Relaxed structures: Ge2SiC

Hydrostatic pressure was applied to Ge2SiC. The atoms and the lattice relaxed at each pressure.

Ge2SiC (P-4m2), relaxed in SOGGA11 (VASP):
{"group": "P-4m2", "cell": {"a": 3.55, "c": 5.146}, "sites": [["C", "1d", 0, 0, 0.5], ["Ge", "2g", 0, 0.5, 0.2927], ["Si", "1b", 0.5, 0.5, 0]]}

Ge2SiC (P-4m2), relaxed in TPSS (VASP):
{"group": "P-4m2", "cell": {"a": 3.607, "c": 5.191}, "sites": [["C", "1d", 0, 0, 0.5], ["Ge", "2g", 0, 0.5, 0.288], ["Si", "1b", 0.5, 0.5, 0]]}

Ge2SiC (P-4m2), at 3 GPa, relaxed in r2SCAN (VASP):
{"group": "P-4m2", "cell": {"a": 3.539, "c": 5.11}, "sites": [["C", "1d", 0, 0, 0.5], ["Ge", "2g", 0, 0.5, 0.2887], ["Si", "1b", 0.5, 0.5, 0]]}

Ge2SiC (P-4m2), at 3 GPa, relaxed in PBEsol (Quantum ESPRESSO):
{"group": "P-4m2", "cell": {"a": 3.526, "c": 5.105}, "sites": [["C", "1d", 0, 0, 0.5], ["Ge", "2g", 0, 0.5, 0.2907], ["Si", "1b", 0.5, 0.5, 0]]}

Ge2SiC (P-4m2), at 3 GPa, relaxed in SOGGA11 (VASP):
{"group": "P-4m2", "cell": {"a": 3.521, "c": 5.108}, "sites": [["C", "1d", 0, 0, 0.5], ["Ge", "2g", 0, 0.5, 0.2928], ["Si", "1b", 0.5, 0.5, 0]]}

Ge2SiC (P-4m2), at 3 GPa, relaxed in LDA (GPAW):
{"group": "P-4m2", "cell": {"a": 3.507, "c": 5.086}, "sites": [["C", "1d", 0, 0, 0.5], ["Ge", "2g", 0, 0.5, 0.2911], ["Si", "1b", 0.5, 0.5, 0]]}

Ge2SiC (P-4m2), at 3 GPa, relaxed in TPSS (VASP):
{"group": "P-4m2", "cell": {"a": 3.573, "c": 5.148}, "sites": [["C", "1d", 0, 0, 0.5], ["Ge", "2g", 0, 0.5, 0.2886], ["Si", "1b", 0.5, 0.5, 0]]}

Ge2SiC (P-4m2), at 6 GPa, relaxed in r2SCAN (VASP):
{"group": "P-4m2", "cell": {"a": 3.511, "c": 5.076}, "sites": [["C", "1d", 0, 0, 0.5], ["Ge", "2g", 0, 0.5, 0.2892], ["Si", "1b", 0.5, 0.5, 0]]}

Ge2SiC (P-4m2), at 6 GPa, relaxed in PBEsol (Quantum ESPRESSO):
{"group": "P-4m2", "cell": {"a": 3.497, "c": 5.07}, "sites": [["C", "1d", 0, 0, 0.5], ["Ge", "2g", 0, 0.5, 0.2912], ["Si", "1b", 0.5, 0.5, 0]]}

Ge2SiC (P-4m2), at 6 GPa, relaxed in SOGGA11 (VASP):
{"group": "P-4m2", "cell": {"a": 3.494, "c": 5.077}, "sites": [["C", "1d", 0, 0, 0.5], ["Ge", "2g", 0, 0.5, 0.2932], ["Si", "1b", 0.5, 0.5, 0]]}

Ge2SiC (P-4m2), at 6 GPa, relaxed in LDA (GPAW):
{"group": "P-4m2", "cell": {"a": 3.481, "c": 5.054}, "sites": [["C", "1d", 0, 0, 0.5], ["Ge", "2g", 0, 0.5, 0.2916], ["Si", "1b", 0.5, 0.5, 0]]}

Ge2SiC (P-4m2), at 6 GPa, relaxed in TPSS (VASP):
{"group": "P-4m2", "cell": {"a": 3.542, "c": 5.111}, "sites": [["C", "1d", 0, 0, 0.5], ["Ge", "2g", 0, 0.5, 0.2892], ["Si", "1b", 0.5, 0.5, 0]]}

Ge2SiC (P-4m2), at 12 GPa, relaxed in r2SCAN (VASP):
{"group": "P-4m2", "cell": {"a": 3.461, "c": 5.018}, "sites": [["C", "1d", 0, 0, 0.5], ["Ge", "2g", 0, 0.5, 0.2902], ["Si", "1b", 0.5, 0.5, 0]]}

Ge2SiC (P-4m2), at 12 GPa, relaxed in PBEsol (Quantum ESPRESSO):
{"group": "P-4m2", "cell": {"a": 3.448, "c": 5.011}, "sites": [["C", "1d", 0, 0, 0.5], ["Ge", "2g", 0, 0.5, 0.2921], ["Si", "1b", 0.5, 0.5, 0]]}

Ge2SiC (P-4m2), at 12 GPa, relaxed in SOGGA11 (VASP):
{"group": "P-4m2", "cell": {"a": 3.446, "c": 5.023}, "sites": [["C", "1d", 0, 0, 0.5], ["Ge", "2g", 0, 0.5, 0.2939], ["Si", "1b", 0.5, 0.5, 0]]}

Ge2SiC (P-4m2), at 12 GPa, relaxed in LDA (GPAW):
{"group": "P-4m2", "cell": {"a": 3.434, "c": 4.999}, "sites": [["C", "1d", 0, 0, 0.5], ["Ge", "2g", 0, 0.5, 0.2924], ["Si", "1b", 0.5, 0.5, 0]]}

Ge2SiC (P-4m2), at 12 GPa, relaxed in TPSS (VASP):
{"group": "P-4m2", "cell": {"a": 3.49, "c": 5.049}, "sites": [["C", "1d", 0, 0, 0.5], ["Ge", "2g", 0, 0.5, 0.2902], ["Si", "1b", 0.5, 0.5, 0]]}
